Relaxed structures: TaS2

Sheets with different numbers of (0001) layers were taken from layered TaS2, stacked as in the bulk. Each sheet stands free in vacuum, and its atoms and in-plane lattice relaxed.

A sheet of TaS2 (P63/mmc), 5 layers, relaxed in PBE+D3(BJ) (VASP):
15
Lattice="3.3023 0 0 -1.6511 2.8598 0 0 0 39.6085" pbc="T T F"
S 1.651 0.953 6.502
Ta 0 0 8.08
S 1.651 0.953 9.641
S 0 1.907 12.379
Ta 0 0 13.946
S 0 1.907 15.511
S 1.651 0.953 18.239
Ta 0 0 19.804
S 1.651 0.953 21.37
S 0 1.907 24.098
Ta 0 0 25.662
S 0 1.907 27.23
S 1.651 0.953 29.968
Ta 0 0 31.528
S 1.651 0.953 33.106
